Relaxed structures: Ga3Al3P2As4

In Ga3Al3P2As4, one Ga atom in 9 (site 1 of 3) was replaced by Si, In or Sn. All runs used one cell of 36 atoms, in which the atoms and the lattice relaxed.

Ga3Al3P2As4 (P3m1), relaxed in PBEsol (VASP):
{"group": "P3m1", "cell": {"a": 3.947, "c": 19.506}, "sites": [["Al", "1a", 0, 0, 0.8318], ["Al", "1b", "1/3", "2/3", 0.3311], ["Al", "1b", "1/3", "2/3", 0.6614], ["As", "1a", 0, 0, 0.9582], ["As", "1b", "1/3", "2/3", 0.1278], ["As", "1b", "1/3", "2/3", 0.4577], ["As", "1b", "1/3", "2/3", 0.7878], ["Ga", "1a", 0, 0, 0.1716], ["Ga", "1a", 0, 0, 0.502], ["Ga", "1b", "1/3", "2/3", 0.002], ["P", "1a", 0, 0, 0.2931], ["P", "1a", 0, 0, 0.6234]]}

Ga3Al3P2As4 (P3m1), relaxed in r2SCAN (GPAW):
{"group": "P3m1", "cell": {"a": 3.957, "c": 19.569}, "sites": [["Al", "1a", 0, 0, 0.8316], ["Al", "1b", "1/3", "2/3", 0.3313], ["Al", "1b", "1/3", "2/3", 0.662], ["As", "1a", 0, 0, 0.9577], ["As", "1b", "1/3", "2/3", 0.1275], ["As", "1b", "1/3", "2/3", 0.4575], ["As", "1b", "1/3", "2/3", 0.7882], ["Ga", "1a", 0, 0, 0.1713], ["Ga", "1a", 0, 0, 0.5019], ["Ga", "1b", "1/3", "2/3", 0.0016], ["P", "1a", 0, 0, 0.2934], ["P", "1a", 0, 0, 0.6239]]}

Si substituting for Ga (site 1 of 3) in Ga3Al3P2As4 (P3m1), 1 in 9, relaxed in PBEsol (VASP):
{"group": "P31m", "cell": {"a": 6.846, "c": 19.441}, "sites": [["Al", "1a", 0, 0, 0.1702], ["Al", "2b", "1/3", "2/3", 0.1674], ["Al", "3c", 0, 0.6655, 0.339], ["Al", "3c", 0, 0.6659, 0.6694], ["As", "1a", 0, 0, 0.0433], ["As", "2b", "1/3", "2/3", 0.0398], ["As", "3c", 0, 0.6651, 0.2119], ["As", "3c", 0, 0.6688, 0.5432], ["As", "3c", 0, 0.6747, 0.8706], ["Ga", "1a", 0, 0, 0.4978], ["Ga", "2b", "1/3", "2/3", 0.4998], ["Ga", "2b", "1/3", "2/3", 0.826], ["Ga", "3c", 0, 0.6704, 0.9987], ["P", "1a", 0, 0, 0.376], ["P", "1a", 0, 0, 0.7105], ["P", "2b", "1/3", "2/3", 0.3775], ["P", "2b", "1/3", "2/3", 0.7055], ["Si", "1a", 0, 0, 0.8279]]}

Si substituting for Ga (site 1 of 3) in Ga3Al3P2As4 (P3m1), 1 in 9, relaxed in r2SCAN (GPAW):
{"group": "P31m", "cell": {"a": 6.858, "c": 19.506}, "sites": [["Al", "1a", 0, 0, 0.17], ["Al", "2b", "1/3", "2/3", 0.1676], ["Al", "3c", 0, 0.6655, 0.6694], ["Al", "3c", 0, 0.6657, 0.3383], ["As", "1a", 0, 0, 0.0437], ["As", "2b", "1/3", "2/3", 0.0405], ["As", "3c", 0, 0.6654, 0.2116], ["As", "3c", 0, 0.6686, 0.5435], ["As", "3c", 0, 0.6756, 0.8707], ["Ga", "1a", 0, 0, 0.498], ["Ga", "2b", "1/3", "2/3", 0.4996], ["Ga", "2b", "1/3", "2/3", 0.8266], ["Ga", "3c", 0, 0.6702, 0.9987], ["P", "1a", 0, 0, 0.3756], ["P", "1a", 0, 0, 0.7106], ["P", "2b", "1/3", "2/3", 0.3768], ["P", "2b", "1/3", "2/3", 0.7055], ["Si", "1a", 0, 0, 0.828]]}

In substituting for Ga (site 1 of 3) in Ga3Al3P2As4 (P3m1), 1 in 9, relaxed in PBEsol (VASP):
{"group": "P31m", "cell": {"a": 6.865, "c": 19.583}, "sites": [["Al", "1a", 0, 0, 0.1675], ["Al", "2b", "1/3", "2/3", 0.1701], ["Al", "3c", 0, 0.6641, 0.667], ["Al", "3c", 0, 0.6678, 0.3386], ["As", "1a", 0, 0, 0.0409], ["As", "2b", "1/3", "2/3", 0.0443], ["As", "3c", 0, 0.6484, 0.8749], ["As", "3c", 0, 0.6646, 0.5409], ["As", "3c", 0, 0.6683, 0.2125], ["Ga", "1a", 0, 0, 0.4985], ["Ga", "2b", "1/3", "2/3", 0.4964], ["Ga", "2b", "1/3", "2/3", 0.8281], ["Ga", "3c", 0, 0.6631, 0], ["In", "1a", 0, 0, 0.8286], ["P", "1a", 0, 0, 0.3772], ["P", "1a", 0, 0, 0.6994], ["P", "2b", "1/3", "2/3", 0.3755], ["P", "2b", "1/3", "2/3", 0.7066]]}

In substituting for Ga (site 1 of 3) in Ga3Al3P2As4 (P3m1), 1 in 9, relaxed in r2SCAN (GPAW):
{"group": "P31m", "cell": {"a": 6.881, "c": 19.645}, "sites": [["Al", "1a", 0, 0, 0.8321], ["Al", "2b", "1/3", "2/3", 0.8299], ["Al", "3c", 0, 0.3324, 0.662], ["Al", "3c", 0, 0.3356, 0.3332], ["As", "1a", 0, 0, 0.9584], ["As", "2b", "1/3", "2/3", 0.9553], ["As", "3c", 0, 0.3321, 0.7878], ["As", "3c", 0, 0.3351, 0.459], ["As", "3c", 0, 0.3507, 0.1248], ["Ga", "1a", 0, 0, 0.5017], ["Ga", "2b", "1/3", "2/3", 0.1714], ["Ga", "2b", "1/3", "2/3", 0.5034], ["Ga", "3c", 0, 0.3367, 0.9997], ["In", "1a", 0, 0, 0.1711], ["P", "1a", 0, 0, 0.3003], ["P", "1a", 0, 0, 0.6236], ["P", "2b", "1/3", "2/3", 0.2937], ["P", "2b", "1/3", "2/3", 0.6249]]}

Sn substituting for Ga (site 1 of 3) in Ga3Al3P2As4 (P3m1), 1 in 9, relaxed in PBEsol (VASP):
{"group": "P31m", "cell": {"a": 6.882, "c": 19.574}, "sites": [["Al", "1a", 0, 0, 0.1683], ["Al", "2b", "1/3", "2/3", 0.1706], ["Al", "3c", 0, 0.663, 0.6662], ["Al", "3c", 0, 0.6675, 0.3388], ["As", "1a", 0, 0, 0.0411], ["As", "2b", "1/3", "2/3", 0.0444], ["As", "3c", 0, 0.6434, 0.8751], ["As", "3c", 0, 0.6657, 0.5408], ["As", "3c", 0, 0.668, 0.2126], ["Ga", "1a", 0, 0, 0.4982], ["Ga", "2b", "1/3", "2/3", 0.4971], ["Ga", "2b", "1/3", "2/3", 0.825], ["Ga", "3c", 0, 0.6636, 0.0019], ["P", "1a", 0, 0, 0.3768], ["P", "1a", 0, 0, 0.6998], ["P", "2b", "1/3", "2/3", 0.3758], ["P", "2b", "1/3", "2/3", 0.7048], ["Sn", "1a", 0, 0, 0.8299]]}

Sn substituting for Ga (site 1 of 3) in Ga3Al3P2As4 (P3m1), 1 in 9, relaxed in r2SCAN (GPAW):
{"group": "P31m", "cell": {"a": 6.892, "c": 19.679}, "sites": [["Al", "1a", 0, 0, 0.8315], ["Al", "2b", "1/3", "2/3", 0.8292], ["Al", "3c", 0, 0.3324, 0.6618], ["Al", "3c", 0, 0.3369, 0.3343], ["As", "1a", 0, 0, 0.958], ["As", "2b", "1/3", "2/3", 0.9546], ["As", "3c", 0, 0.3321, 0.7876], ["As", "3c", 0, 0.3347, 0.4591], ["As", "3c", 0, 0.3563, 0.1243], ["Ga", "1a", 0, 0, 0.5019], ["Ga", "2b", "1/3", "2/3", 0.174], ["Ga", "2b", "1/3", "2/3", 0.5032], ["Ga", "3c", 0, 0.3371, 0.9981], ["P", "1a", 0, 0, 0.3011], ["P", "1a", 0, 0, 0.6237], ["P", "2b", "1/3", "2/3", 0.295], ["P", "2b", "1/3", "2/3", 0.6248], ["Sn", "1a", 0, 0, 0.1705]]}
